Relaxed structures: HfNb3S8

Sheets with different numbers of (0001) layers were taken from layered HfNb3S8, stacked as in the bulk. Each sheet stands free in vacuum, and its atoms and in-plane lattice relaxed.

A sheet of HfNb3S8 (P-3m1), 1 layer, relaxed in PBE+D3(BJ) (GPAW):
12
Lattice="6.7964 0 0 -3.3982 5.8858 0 0 0 16.0693" pbc="T T F"
S 0 1.962 6.51
S 3.398 1.996 6.499
S -1.729 4.888 6.499
S 1.729 4.888 6.499
Nb 0 0 8.035
Hf 3.398 0 8.035
Nb -1.699 2.943 8.035
Nb 1.699 2.943 8.035
S 1.67 0.998 9.571
S 5.127 0.998 9.571
S 0 3.89 9.571
S 3.398 3.924 9.559

A sheet of HfNb3S8 (P-3m1), 2 layers, relaxed in PBE+D3(BJ) (GPAW):
24
Lattice="6.7829 0 0 -3.3914 5.8742 0 0 0 21.8005" pbc="T T F"
S 0 1.958 6.49
S 3.391 1.994 6.479
S -1.727 4.877 6.479
S 1.727 4.877 6.479
Nb 0 0.003 8.022
Hf 3.391 0 8.013
Nb -1.693 2.935 8.022
Nb 1.693 2.935 8.022
S 3.391 3.916 9.543
S 1.666 0.996 9.552
S 5.117 0.996 9.552
S 0 3.882 9.552
S 3.391 1.992 12.249
S -1.725 4.878 12.249
S 1.725 4.878 12.249
S 0 1.958 12.257
Hf 3.391 0 13.788
Nb 1.699 2.939 13.779
Nb 5.084 2.939 13.779
Nb 3.391 5.871 13.779
S 1.664 0.997 15.322
S 5.119 0.997 15.322
S 0 3.88 15.322
S 3.391 3.916 15.31
